Relaxed structures: YHfZr2

In YHfZr2, a fraction x of the Zr atoms was replaced by Ti. Every composition used one cell of 8 atoms with 4 of these sites, and the atoms and the lattice relaxed.

YHfZr2 (Pmm2), relaxed in PBE (Quantum ESPRESSO):
{"group": "Pmm2", "cell": {"a": 3.308, "b": 5.207, "c": 5.797}, "sites": [["Hf", "1d", 0.5, 0.5, 0.17], ["Y", "1b", 0, 0.5, 0.6714], ["Zr", "1a", 0, 0, 0.0128], ["Zr", "1c", 0.5, 0, 0.4791]]}

YHfTi2 (Pmm2), relaxed in PBE (Quantum ESPRESSO):
{"group": "Pmm2", "cell": {"a": 3.178, "b": 4.926, "c": 5.664}, "sites": [["Hf", "1d", 0.5, 0.5, 0.1738], ["Ti", "1a", 0, 0, 0.0229], ["Ti", "1c", 0.5, 0, 0.4626], ["Y", "1b", 0, 0.5, 0.674]]}
